Crystal record: Ti3Ru (Fm-3m)

Ti3Ru was built from Ti3Ru (Immm) by relaxing it anew from a structure of space group Fm-3m.

Structure relaxed by r2SCAN in the program VASP. Also run on that structure: TPSS (Quantum ESPRESSO). Relaxed separately: PBEsol (Quantum ESPRESSO) and the machine-learned potential PET-OMat-S.

Computing times, on virtual CPUs of a shared Intel Xeon server
Method | k-points | One run
r2SCAN (VASP) | 10×10×10 | not given
r2SCAN (GPAW) | 10×10×10 | not given
PBEsol (Quantum ESPRESSO) | 10×10×10 | 1.7 min on 6 CPUs
MN15-L (VASP) | 10×10×10 | not given
r2SCAN+SOC (VASP) | 10×10×10 | not given
TPSS (Quantum ESPRESSO) | 10×10×10 | 4.8 min on 6 CPUs
HSE06 (VASP) | 8×8×8 | not given
RPA@PBEsol (VASP) | n/a | not given
PET-OMat-S | n/a | under 1 s on 1 CPU
One run is the wall time to compute the 4-atom cell from scratch, at fixed geometry with those k-points, plus any analysis of its bands, orbitals and charges, which differs between methods. HSE06 (VASP) takes its exact exchange from every second k-point along each axis. The RPA's time for a cell covers about twenty starts of its program, on the primitive cell and several k-meshes, which count as one run.

r2SCAN tends to overstate a metal's moments. The Fermi velocity is from interpolated bands, which at times puts it 10 to 20% too low. The density of states is a broadened average over interpolated bands, and can be 20% or more from the value at the Fermi level itself. Bulk Ti3Ru (Fm-3m) was computed with parallel spins. At its relaxed geometry under PBEsol, one antiparallel start ends within 15 meV per magnetic atom, so the true order is left open. That test may not hold for r2SCAN, which finds much larger moments.

The crystal is cubic (Fm-3m). Its primitive cell in POSCAR format:
Ti3Ru
1.0
0 3.1592 3.1592
3.1592 0 3.1592
3.1592 3.1592 0
Ti Ru
3 1
Direct
0 0 0
0.25 0.25 0.25
0.75 0.75 0.75
0.5 0.5 0.5

Property | r2SCAN | PBEsol | PET-OMat-S | TPSS
Formation energy (eV/atom) | −0.371 | −0.292 | −0.277 | n/a
Spin moment per atom (μB) | 0.72 | 0.41 | n/a | 0.67
Volume per atom (Å³) | 15.77 | 15.09 | 15.64 | n/a
Bulk modulus (GPa) | n/a | n/a | 133 | n/a
Density of states at E_F (states/eV per atom) | 0.69 | 1.53 | n/a | 0.98
Mean Fermi velocity (10⁵ m/s) | 4.2 | 3.0 | n/a | 3.4

It has no band gap in r2SCAN, and the states at the Fermi level are mainly Ti d. LDA in the program GPAW disagrees on the spin moment per atom, giving 0.00 μB.

At 0 K, PET-OMat-S finds no imaginary vibration in a supercell of 32 atoms. In r2SCAN another structure, of space group Immm, lies 72 meV/atom lower. The RPA's numerical error is about 5 meV per atom in a crystal with a clear gap and 15 in one without (40 in a magnetic metal), or at times three times that, so it doesn't resolve smaller differences. In RPA@PBEsol (VASP), at the r2SCAN geometry and so with some strain energy, this crystal's formation energy from the elements is −0.248 eV/atom, and another structure, of space group Immm, lies 118 meV/atom lower.